Computed properties of CaCd3ZnTe5 (R3m)

This crystal was modelled from MgCd3ZnTe5 (R3m; itself made from CdTe by substitution) by replacing Mg by Ca.

The geometry is from r2SCAN (our DFT code, 500 eV cutoff) under symmetry constraints. Single-point runs followed with the hybrid HSE06 (VASP). Values from PBEsol (our DFT code) follow a separate relaxation.

Computing times, on virtual CPUs of a shared AMD EPYC server
Method | k-points | One run
r2SCAN (our DFT code) | 6×6×6 | 2.2 min on 1 CPU
PBEsol (our DFT code) | 6×6×6 | 90 s on 1 CPU
r2SCAN0 (VASP) | 3×3×3 | not given
HSE06 (VASP) | 3×3×3 | not given
One run is the wall time to compute the 10-atom cell from scratch, at fixed geometry with those k-points, plus any analysis of its bands, orbitals and charges, which differs between methods.

Spin-orbit coupling is left out of the properties listed below, though the crystal holds Te.

The crystal is trigonal (R3m). Its primitive cell in POSCAR format:
CaCd3ZnTe5
1.0
-4.609 0 0
2.3045 -3.9915 0
2.3045 1.3305 19.2703
Ca Zn Cd Te
1 1 3 5
Direct
0.597 0.7985 0.3955
0.9976 0.9988 0.9964
0.2058 0.6029 0.8087
0.4077 0.2039 0.6116
0.788 0.394 0.182
0.9059 0.953 0.8589
0.1079 0.5539 0.6618
0.3099 0.155 0.4649
0.49 0.745 0.235
0.6901 0.345 0.0351

Property | r2SCAN | HSE06 | PBEsol
Band gap (eV) | 1.33 | 1.74 | 0.84
Formation energy (eV/atom) | −0.745 | n/a | −0.545
Volume per atom (Å³) | 35.45 | n/a | 34.38
Harmonic-mean electron mass (m_e) | 0.133 | n/a | 0.095
Harmonic-mean hole mass (m_e) | 0.40 | n/a | 0.33
Highest TO phonon at Γ (cm⁻¹) | 226 | n/a | 224

In r2SCAN the gap is nearly direct; the valence edge is mainly Te p; the conduction edge is mainly Zn s, Cd s and Te s. r2SCAN0 typically makes a semiconductor's gap 0.7 eV too wide. The hybrid r2SCAN0 in the program VASP disagrees on the band gap, giving 2.69 eV.

At 0 K, r2SCAN finds a vibration that is very soft or unstable.